Relaxed structures: Nb4AlC3

Biaxial strain was applied to Nb4AlC3 in the (11-20) plane. Positive strain is tensile. Indices refer to the conventional cell of the ordered crystal (P63/mmc). The atoms and the rest of the lattice relaxed, so that the only stress is the imposed one.

Nb4AlC3 (P63/mmc), -0.75% biaxial strain in the (11-20) plane, relaxed in r2SCAN (VASP):
{"group": "Cmcm", "cell": {"a": 3.156, "b": 5.401, "c": 24.074}, "sites": [["Al", "4c", 0, 0.3369, 0.75], ["C", "4a", 0, 0, 0], ["C", "8f", 0, 0.3322, 0.1087], ["Nb", "8f", 0, 0.0015, 0.6576], ["Nb", "8f", 0, 0.334, 0.5554]]}

Nb4AlC3 (P63/mmc), -0.75% biaxial strain in the (11-20) plane, relaxed in PBE (VASP):
{"group": "Cmcm", "cell": {"a": 3.16, "b": 5.408, "c": 24.111}, "sites": [["Al", "4c", 0, 0.3369, 0.75], ["C", "4a", 0, 0, 0], ["C", "8f", 0, 0.3321, 0.1086], ["Nb", "8f", 0, 0.0017, 0.6574], ["Nb", "8f", 0, 0.3339, 0.5552]]}

Nb4AlC3 (P63/mmc), -1.5% biaxial strain in the (11-20) plane, relaxed in r2SCAN (VASP):
{"group": "Cmcm", "cell": {"a": 3.171, "b": 5.36, "c": 23.892}, "sites": [["Al", "4c", 0, 0.341, 0.75], ["C", "4a", 0, 0, 0], ["C", "8f", 0, 0.3309, 0.109], ["Nb", "8f", 0, 0.0032, 0.6582], ["Nb", "8f", 0, 0.3349, 0.5555]]}

Nb4AlC3 (P63/mmc), -1.5% biaxial strain in the (11-20) plane, relaxed in PBE (VASP):
{"group": "Cmcm", "cell": {"a": 3.175, "b": 5.367, "c": 23.929}, "sites": [["Al", "4c", 0, 0.341, 0.75], ["C", "4a", 0, 0, 0], ["C", "8f", 0, 0.3308, 0.1089], ["Nb", "8f", 0, 0.0035, 0.6579], ["Nb", "8f", 0, 0.3348, 0.5554]]}

Nb4AlC3 (P63/mmc), -2.25% biaxial strain in the (11-20) plane, relaxed in r2SCAN (VASP):
{"group": "Cmcm", "cell": {"a": 3.188, "b": 5.319, "c": 23.71}, "sites": [["Al", "4c", 0, 0.3454, 0.75], ["C", "4a", 0, 0, 0], ["C", "8f", 0, 0.3296, 0.1093], ["Nb", "8f", 0, 0.0051, 0.6587], ["Nb", "8f", 0, 0.336, 0.5556]]}

Nb4AlC3 (P63/mmc), -2.25% biaxial strain in the (11-20) plane, relaxed in PBE (VASP):
{"group": "Cmcm", "cell": {"a": 3.192, "b": 5.326, "c": 23.747}, "sites": [["Al", "4c", 0, 0.3455, 0.75], ["C", "4a", 0, 0, 0], ["C", "8f", 0, 0.3293, 0.1093], ["Nb", "8f", 0, 0.0056, 0.6584], ["Nb", "8f", 0, 0.3359, 0.5555]]}

Nb4AlC3 (P63/mmc), -2.25% biaxial strain in the (11-20) plane, other dimensions held, relaxed in r2SCAN (VASP):
{"group": "Cmcm", "cell": {"a": 3.142, "b": 5.319, "c": 23.71}, "sites": [["Al", "4c", 0, 0.341, 0.75], ["C", "4a", 0, 0, 0], ["C", "8f", 0, 0.3309, 0.1094], ["Nb", "8f", 0, 0.0033, 0.6589], ["Nb", "8f", 0, 0.335, 0.5556]]}

Nb4AlC3 (P63/mmc), -2.25% biaxial strain in the (11-20) plane, other dimensions held, relaxed in PBE (VASP):
{"group": "Cmcm", "cell": {"a": 3.146, "b": 5.326, "c": 23.747}, "sites": [["Al", "4c", 0, 0.341, 0.75], ["C", "4a", 0, 0, 0], ["C", "8f", 0, 0.3307, 0.1093], ["Nb", "8f", 0, 0.0036, 0.6586], ["Nb", "8f", 0, 0.335, 0.5555]]}
